Relaxed structures: ScCu2

In ScCu2, every Cu atom was replaced by Ag or Au. Each began in the structure of ScCu2, and the atoms and the lattice relaxed within its symmetry.

ScCu2 (I4/mmm), relaxed in PBE (Quantum ESPRESSO):
{"group": "I4/mmm", "cell": {"a": 3.299, "c": 8.342}, "sites": [["Cu", "4e", 0, 0, 0.3271], ["Sc", "2a", 0, 0, 0]]}

ScCu2 (I4/mmm), relaxed in PBEsol (SIESTA):
{"group": "I4/mmm", "cell": {"a": 3.231, "c": 8.272}, "sites": [["Cu", "4e", 0, 0, 0.3256], ["Sc", "2a", 0, 0, 0]]}

ScAg2 (I4/mmm), relaxed in PBE (Quantum ESPRESSO):
{"group": "I4/mmm", "cell": {"a": 3.567, "c": 8.966}, "sites": [["Ag", "4e", 0, 0, 0.3339], ["Sc", "2a", 0, 0, 0]]}

ScAu2 (I4/mmm), relaxed in PBEsol (SIESTA):
{"group": "I4/mmm", "cell": {"a": 3.492, "c": 8.776}, "sites": [["Au", "4e", 0, 0, 0.3368], ["Sc", "2a", 0, 0, 0]]}

ScAg2 (I4/mmm), held on the lattice of ScCu2, relaxed in PBE (Quantum ESPRESSO):
{"group": "I4/mmm", "cell": {"a": 3.299, "c": 8.342}, "sites": [["Ag", "4e", 0, 0, 0.3335], ["Sc", "2a", 0, 0, 0]]}

ScAg2 (I4/mmm), held on the lattice of ScCu2, relaxed in PBEsol (SIESTA):
{"group": "I4/mmm", "cell": {"a": 3.231, "c": 8.273}, "sites": [["Ag", "4e", 0, 0, 0.3336], ["Sc", "2a", 0, 0, 0]]}
